Relaxed structures: In3GaTeSe3

One point defect at a time was put into In3GaTeSe3: Ga vacancy; In-on-Ga antisite; In vacancy (site 2 of 3). The perfect cell has 32 atoms. Its lattice was held, and the atoms relaxed.

A neutral Ga vacancy in In3GaTeSe3 (P3m1), 32-atom cell, relaxed in PBE+D3(BJ) (GPAW):
{"group": "P3m1", "cell": {"a": 8.08, "c": 16.543}, "sites": [["Ga", "3d", 0.5022, 0.0045, 0.4255], ["In", "1a", 0, 0, 0.5208], ["In", "1c", "2/3", "1/3", 0.0839], ["In", "1c", "2/3", "1/3", 0.9149], ["In", "3d", 0.1677, 0.3354, 0.9149], ["In", "3d", 0.1681, 0.3362, 0.0843], ["In", "3d", 0.5024, 0.0049, 0.5841], ["Se", "1b", "1/3", "2/3", 0.1652], ["Se", "1b", "1/3", "2/3", 0.8351], ["Se", "1c", "2/3", "1/3", 0.6651], ["Se", "3d", 0.1493, 0.2987, 0.6382], ["Se", "3d", 0.3325, 0.1662, 0.1614], ["Se", "3d", 0.3325, 0.1663, 0.8381], ["Te", "1c", "2/3", "1/3", 0.3431], ["Te", "3d", 0.1505, 0.301, 0.3694]]}

A neutral In-on-Ga antisite in In3GaTeSe3 (P3m1), 32-atom cell, relaxed in PBE+D3(BJ) (GPAW):
{"group": "P3m1", "cell": {"a": 8.08, "c": 16.543}, "sites": [["Ga", "3d", 0.3378, 0.1689, 0.4227], ["In", "1a", 0, 0, 0.081], ["In", "1a", 0, 0, 0.9126], ["In", "1b", "1/3", "2/3", 0.4288], ["In", "1b", "1/3", "2/3", 0.5942], ["In", "3d", 0.0014, 0.5007, 0.9126], ["In", "3d", 0.0016, 0.5008, 0.0806], ["In", "3d", 0.3359, 0.1679, 0.5811], ["Se", "1a", 0, 0, 0.6565], ["Se", "1c", "2/3", "1/3", 0.1566], ["Se", "1c", "2/3", "1/3", 0.8372], ["Se", "3d", 0.1664, 0.3329, 0.8354], ["Se", "3d", 0.1665, 0.3331, 0.1588], ["Se", "3d", 0.5037, 0.0074, 0.6629], ["Te", "1a", 0, 0, 0.3476], ["Te", "3d", 0.5044, 0.0088, 0.3411]]}

A neutral In vacancy (site 2 of 3) in In3GaTeSe3 (P3m1), 32-atom cell, relaxed in PBE+D3(BJ) (GPAW):
{"group": "P3m1", "cell": {"a": 8.08, "c": 16.543}, "sites": [["Ga", "1b", "1/3", "2/3", 0.426], ["Ga", "3d", 0.3318, 0.1659, 0.425], ["In", "1a", 0, 0, 0.0009], ["In", "1b", "1/3", "2/3", 0.5845], ["In", "3d", 0.332, 0.166, 0.5842], ["In", "3d", 0.503, 0.0059, 0.0852], ["In", "3d", 0.5033, 0.0066, 0.9161], ["Se", "1a", 0, 0, 0.6629], ["Se", "1c", "2/3", "1/3", 0.1673], ["Se", "1c", "2/3", "1/3", 0.8344], ["Se", "3d", 0.0003, 0.5001, 0.6617], ["Se", "3d", 0.1448, 0.2896, 0.871], ["Se", "3d", 0.1453, 0.2905, 0.1321], ["Te", "1a", 0, 0, 0.3447], ["Te", "3d", 0.0012, 0.5006, 0.3468]]}
